Relaxed structures: Sn3Si7

Hydrostatic pressure was applied to Sn3Si7. The atoms and the lattice relaxed at each pressure.

Sn3Si7 (I-4m2), relaxed in LDA (VASP):
{"group": "I-4m2", "cell": {"a": 4.034, "c": 28.878}, "sites": [["Si", "2d", 0, 0.5, 0.75], ["Si", "4e", 0, 0, 0.1176], ["Si", "4e", 0, 0, 0.2941], ["Si", "4f", 0, 0.5, 0.1616], ["Sn", "2b", 0, 0, 0.5], ["Sn", "4f", 0, 0.5, 0.5636]]}

Sn3Si7 (I-4m2), relaxed in MS0 (VASP):
{"group": "I-4m2", "cell": {"a": 4.045, "c": 29.212}, "sites": [["Si", "2c", 0, 0.5, 0.25], ["Si", "4e", 0, 0, 0.2053], ["Si", "4e", 0, 0, 0.3837], ["Si", "4f", 0, 0.5, 0.6605], ["Sn", "2a", 0, 0, 0], ["Sn", "4f", 0, 0.5, 0.0625]]}

Sn3Si7 (I-4m2), relaxed in HISS (our DFT code):
{"group": "I-4m2", "cell": {"a": 4.041, "c": 28.98}, "sites": [["Si", "2d", 0, 0.5, 0.75], ["Si", "4e", 0, 0, 0.1156], ["Si", "4e", 0, 0, 0.2949], ["Si", "4f", 0, 0.5, 0.1601], ["Sn", "2b", 0, 0, 0.5], ["Sn", "4f", 0, 0.5, 0.5622]]}

Sn3Si7 (I-4m2), at 0.5 GPa, relaxed in r2SCAN (our DFT code):
{"group": "I-4m2", "cell": {"a": 4.051, "c": 29.086}, "sites": [["Si", "2d", 0, 0.5, 0.75], ["Si", "4e", 0, 0, 0.1167], ["Si", "4e", 0, 0, 0.2945], ["Si", "4f", 0, 0.5, 0.161], ["Sn", "2b", 0, 0, 0.5], ["Sn", "4f", 0, 0.5, 0.5631]]}

Sn3Si7 (I-4m2), at 0.5 GPa, relaxed in PBEsol (our DFT code):
{"group": "I-4m2", "cell": {"a": 4.039, "c": 28.939}, "sites": [["Si", "2c", 0, 0.5, 0.25], ["Si", "4e", 0, 0, 0.206], ["Si", "4e", 0, 0, 0.3823], ["Si", "4f", 0, 0.5, 0.6617], ["Sn", "2a", 0, 0, 0], ["Sn", "4f", 0, 0.5, 0.0639]]}

Sn3Si7 (I-4m2), at 0.5 GPa, relaxed in MS0 (VASP):
{"group": "I-4m2", "cell": {"a": 4.037, "c": 29.147}, "sites": [["Si", "2d", 0, 0.5, 0.75], ["Si", "4e", 0, 0, 0.1163], ["Si", "4e", 0, 0, 0.2947], ["Si", "4f", 0, 0.5, 0.1606], ["Sn", "2b", 0, 0, 0.5], ["Sn", "4f", 0, 0.5, 0.5625]]}

Sn3Si7 (I-4m2), at 0.5 GPa, relaxed in HSE06 (our DFT code):
{"group": "I-4m2", "cell": {"a": 4.047, "c": 29.051}, "sites": [["Si", "2d", 0, 0.5, 0.75], ["Si", "4e", 0, 0, 0.1163], ["Si", "4e", 0, 0, 0.2947], ["Si", "4f", 0, 0.5, 0.1606], ["Sn", "2b", 0, 0, 0.5], ["Sn", "4f", 0, 0.5, 0.5628]]}

Sn3Si7 (I-4m2), at 0.5 GPa, relaxed in HISS (our DFT code):
{"group": "I-4m2", "cell": {"a": 4.033, "c": 28.924}, "sites": [["Si", "2c", 0, 0.5, 0.25], ["Si", "4e", 0, 0, 0.2051], ["Si", "4e", 0, 0, 0.3844], ["Si", "4f", 0, 0.5, 0.6601], ["Sn", "2a", 0, 0, 0], ["Sn", "4f", 0, 0.5, 0.0623]]}

Sn3Si7 (I-4m2), at 1 GPa, relaxed in r2SCAN (our DFT code):
{"group": "I-4m2", "cell": {"a": 4.042, "c": 29.024}, "sites": [["Si", "2c", 0, 0.5, 0.25], ["Si", "4e", 0, 0, 0.2056], ["Si", "4e", 0, 0, 0.3832], ["Si", "4f", 0, 0.5, 0.661], ["Sn", "2a", 0, 0, 0], ["Sn", "4f", 0, 0.5, 0.0632]]}

Sn3Si7 (I-4m2), at 1 GPa, relaxed in PBEsol (our DFT code):
{"group": "I-4m2", "cell": {"a": 4.03, "c": 28.874}, "sites": [["Si", "2d", 0, 0.5, 0.75], ["Si", "4e", 0, 0, 0.1177], ["Si", "4e", 0, 0, 0.294], ["Si", "4f", 0, 0.5, 0.1617], ["Sn", "2b", 0, 0, 0.5], ["Sn", "4f", 0, 0.5, 0.5639]]}

Sn3Si7 (I-4m2), at 1 GPa, relaxed in MS0 (VASP):
{"group": "I-4m2", "cell": {"a": 4.029, "c": 29.091}, "sites": [["Si", "2c", 0, 0.5, 0.25], ["Si", "4e", 0, 0, 0.2053], ["Si", "4e", 0, 0, 0.3836], ["Si", "4f", 0, 0.5, 0.6606], ["Sn", "2a", 0, 0, 0], ["Sn", "4f", 0, 0.5, 0.0625]]}

Sn3Si7 (I-4m2), at 1 GPa, relaxed in HSE06 (our DFT code):
{"group": "I-4m2", "cell": {"a": 4.039, "c": 28.99}, "sites": [["Si", "2d", 0, 0.5, 0.75], ["Si", "4e", 0, 0, 0.1163], ["Si", "4e", 0, 0, 0.2946], ["Si", "4f", 0, 0.5, 0.1606], ["Sn", "2b", 0, 0, 0.5], ["Sn", "4f", 0, 0.5, 0.5628]]}

Sn3Si7 (I-4m2), at 1 GPa, relaxed in HISS (our DFT code):
{"group": "I-4m2", "cell": {"a": 4.025, "c": 28.868}, "sites": [["Si", "2c", 0, 0.5, 0.25], ["Si", "4e", 0, 0, 0.2051], ["Si", "4e", 0, 0, 0.3843], ["Si", "4f", 0, 0.5, 0.6601], ["Sn", "2a", 0, 0, 0], ["Sn", "4f", 0, 0.5, 0.0623]]}

Sn3Si7 (I-4m2), at 1.5 GPa, relaxed in r2SCAN (our DFT code):
{"group": "I-4m2", "cell": {"a": 4.034, "c": 28.963}, "sites": [["Si", "2d", 0, 0.5, 0.75], ["Si", "4e", 0, 0, 0.1168], ["Si", "4e", 0, 0, 0.2944], ["Si", "4f", 0, 0.5, 0.161], ["Sn", "2b", 0, 0, 0.5], ["Sn", "4f", 0, 0.5, 0.5632]]}

Sn3Si7 (I-4m2), at 1.5 GPa, relaxed in PBEsol (our DFT code):
{"group": "I-4m2", "cell": {"a": 4.021, "c": 28.811}, "sites": [["Si", "2c", 0, 0.5, 0.25], ["Si", "4e", 0, 0, 0.206], ["Si", "4e", 0, 0, 0.3822], ["Si", "4f", 0, 0.5, 0.6618], ["Sn", "2a", 0, 0, 0], ["Sn", "4f", 0, 0.5, 0.0639]]}

Sn3Si7 (I-4m2), at 1.5 GPa, relaxed in LDA (VASP):
{"group": "I-4m2", "cell": {"a": 4.008, "c": 28.691}, "sites": [["Si", "2c", 0, 0.5, 0.25], ["Si", "4e", 0, 0, 0.206], ["Si", "4e", 0, 0, 0.3822], ["Si", "4f", 0, 0.5, 0.6617], ["Sn", "2a", 0, 0, 0], ["Sn", "4f", 0, 0.5, 0.0637]]}

Sn3Si7 (I-4m2), at 1.5 GPa, relaxed in MS0 (VASP):
{"group": "I-4m2", "cell": {"a": 4.021, "c": 29.036}, "sites": [["Si", "2c", 0, 0.5, 0.25], ["Si", "4e", 0, 0, 0.2054], ["Si", "4e", 0, 0, 0.3836], ["Si", "4f", 0, 0.5, 0.6606], ["Sn", "2a", 0, 0, 0], ["Sn", "4f", 0, 0.5, 0.0626]]}

Sn3Si7 (I-4m2), at 1.5 GPa, relaxed in HSE06 (our DFT code):
{"group": "I-4m2", "cell": {"a": 4.03, "c": 28.93}, "sites": [["Si", "2d", 0, 0.5, 0.75], ["Si", "4e", 0, 0, 0.1164], ["Si", "4e", 0, 0, 0.2946], ["Si", "4f", 0, 0.5, 0.1606], ["Sn", "2b", 0, 0, 0.5], ["Sn", "4f", 0, 0.5, 0.5628]]}

Sn3Si7 (I-4m2), at 1.5 GPa, relaxed in HISS (our DFT code):
{"group": "I-4m2", "cell": {"a": 4.017, "c": 28.814}, "sites": [["Si", "2d", 0, 0.5, 0.75], ["Si", "4e", 0, 0, 0.1157], ["Si", "4e", 0, 0, 0.2949], ["Si", "4f", 0, 0.5, 0.1602], ["Sn", "2b", 0, 0, 0.5], ["Sn", "4f", 0, 0.5, 0.5623]]}
